Relaxed structures: Fe5Si

In Fe5Si, every Fe atom was replaced by Cr or Co. Each began in the structure of Fe5Si, and the atoms and the lattice relaxed within its symmetry.

Fe5Si (P-3m1), spin-polarized, relaxed in r2SCAN (VASP):
{"group": "P-3m1", "cell": {"a": 4.005, "c": 4.947}, "sites": [["Fe", "1a", 0, 0, 0], ["Fe", "2d", "1/3", "2/3", 0.1764], ["Fe", "2d", "1/3", "2/3", 0.6756], ["Si", "1b", 0, 0, 0.5]]}

Cr5Si (P-3m1), relaxed in PBEsol (VASP):
{"group": "P-3m1", "cell": {"a": 3.98, "c": 4.869}, "sites": [["Cr", "1a", 0, 0, 0], ["Cr", "2d", "1/3", "2/3", 0.1748], ["Cr", "2d", "1/3", "2/3", 0.677], ["Si", "1b", 0, 0, 0.5]]}

Co5Si (P-3m1), spin-polarized, unstable to distortion according to a learned potential, relaxed in PBEsol (VASP):
{"group": "P-3m1", "cell": {"a": 3.877, "c": 4.805}, "sites": [["Co", "1a", 0, 0, 0], ["Co", "2d", "1/3", "2/3", 0.1426], ["Co", "2d", "1/3", "2/3", 0.6446], ["Si", "1b", 0, 0, 0.5]]}

Cr5Si (P-3m1), held on the lattice of Fe5Si, relaxed in r2SCAN (VASP):
{"group": "P-3m1", "cell": {"a": 4.005, "c": 4.946}, "sites": [["Cr", "1a", 0, 0, 0], ["Cr", "2d", "1/3", "2/3", 0.1763], ["Cr", "2d", "1/3", "2/3", 0.6784], ["Si", "1b", 0, 0, 0.5]]}

Cr5Si (P-3m1), held on the lattice of Fe5Si, relaxed in PBEsol (VASP):
{"group": "P-3m1", "cell": {"a": 3.927, "c": 4.811}, "sites": [["Cr", "1a", 0, 0, 0], ["Cr", "2d", "1/3", "2/3", 0.1749], ["Cr", "2d", "1/3", "2/3", 0.6767], ["Si", "1b", 0, 0, 0.5]]}
